Computed properties of BeZn3Te3S (Cm)

BeZn3Te3S was built from BeZn3Te4 (I-42m) by replacing 25% of the Te by S in an ordered pattern.

Method
r2SCAN: meta-GGA DFT (our DFT code), gave the structure
HSE06: hybrid DFT (our DFT code), at the r2SCAN geometry
PBEsol: plane-wave DFT (our DFT code), relaxed for itself

Computing times, on virtual CPUs of a shared AMD EPYC server
Method | k-points | One run
r2SCAN (our DFT code) | 6×6×6 | 2.3 min on 1 CPU
PBEsol (our DFT code) | 6×6×6 | 1.7 min on 1 CPU
MN15 (VASP) | 3×3×3 | not given
HSE06 (our DFT code) | 3×3×3 | 83 s on 1 CPU
One run is the wall time to compute the 8-atom cell from scratch, at fixed geometry with those k-points, plus any analysis of its bands, orbitals and charges, which differs between methods.

Spin-orbit coupling is left out of the properties listed below, though the crystal holds Te. The formation energy's elemental references include the S8 molecule.

Structure
The crystal is monoclinic (Cm). Its primitive cell in POSCAR format:
BeZn3Te3S
1.0
2.8838 -2.8838 5.7621
-2.9278 2.9278 5.8062
-2.896 -2.94 -5.7842
Be Zn S Te
1 3 1 3
Direct
0.4652 0.5147 0
0.0154 0.9733 0
0.2399 0.7348 0.4584
0.7815 0.2764 0.5416
0.1461 0.6171 0
0.3826 0.3841 0.5284
0.6151 0.1439 0
0.8542 0.8557 0.4716

Properties
Property | Method and value
Band gap (eV) | r2SCAN gives 2.07, HSE06 gives 2.49, PBEsol gives 1.55
Formation energy (eV/atom) | r2SCAN gives −0.627, PBEsol gives −0.480
Volume per atom (Å³) | r2SCAN gives 24.52, PBEsol gives 23.93
Mean static permittivity | r2SCAN gives 10.0, PBEsol gives 10.7
Bulk modulus (GPa) | PBEsol gives 58
Harmonic-mean electron mass (m_e) | PBEsol gives 0.169

In r2SCAN the gap is direct; the valence edge is mainly Te p. MN15 typically makes a semiconductor's gap 1.1 eV too wide. The hybrid MN15 in the program VASP disagrees on the band gap, giving 3.54 eV.

Stability
At 0 K, r2SCAN finds no imaginary vibration at the zone centre. Its r2SCAN energy of mixing from BeZn3Te4 and BeZn3S4 in the I-42m structure is +35 meV/atom.